Crystal record: SrSnZr2O6 (Pmm2)

SrSnZr2O6 was built from SrPbZr2O6 (Pmm2; itself made from PbTiO3 by substitution) by replacing Pb by Sn.

PBE: plane-wave DFT (VASP), gave the structure
HSE06@PBE: hybrid DFT (GPAW), at the PBE geometry
SevenNet-l3i5: machine-learned potential, relaxed for itself

Computing times, on virtual CPUs of a shared server
Method | k-points | One run
PBE (VASP) | 6×3×6 | not given
mBJ (VASP) | 6×3×6 | not given
HSE06@PBE (GPAW) | 3×2×3 | 3.2 min on 2 CPUs
SevenNet-l3i5 | n/a | under 1 s on 1 CPU
One run is the wall time to compute the 10-atom cell from scratch, at fixed geometry with those k-points, plus any analysis of its bands, orbitals and charges, which differs between methods.

A machine-learned potential finds that this structure, once disturbed, distorts and gains at least 26 meV per atom. The HSE06@PBE k-mesh misses a band edge, which was reached by a step of 0.65 eV along the PBE bands. In PBE, the valence edge lies off the points of symmetry and was only roughly located, which at times puts the hole mass 10% or more off.

Property | Method and value
Band gap (eV) | PBE gives 2.99, HSE06@PBE gives 4.22
Formation energy (eV/atom) | PBE gives −2.876, SevenNet-l3i5 gives −2.800
Volume per atom (Å³) | PBE gives 14.81, SevenNet-l3i5 gives 15.06
Bulk modulus (GPa) | SevenNet-l3i5 gives 101
Harmonic-mean electron mass (m_e) | PBE gives 0.803
Harmonic-mean hole mass (m_e) | PBE gives 1.67

In PBE the gap is indirect; the valence edge is mainly O p and Sn s; the conduction edge is mainly Zr d.

At 0 K, SevenNet-l3i5 finds it unstable, with imaginary vibration in a supercell of 40 atoms (down to 68i cm⁻¹).

{"space_group": "Pmm2 (No. 25)", "abc_angstrom": [4.116, 8.314, 4.329], "angles": [90, 90, 90], "sites": [["O", "1c", 0.5, 0, 0.541], ["O", "2g", 0, 0.2377, 0.5201], ["O", "2h", 0.5, 0.2788, 0.9807], ["O", "1d", 0.5, 0.5, 0.4909], ["Sr", "1b", 0, 0.5, 0.9015], ["Zr", "2h", 0.5, 0.2533, 0.4333], ["Sn", "1a", 0, 0, 0.8179]]}

Sr has 8 O at 2.72 to 2.78 Å; Zr has 6 O at 1.97 to 2.38 Å; Sn has 4 O at 2.36 to 2.38 Å.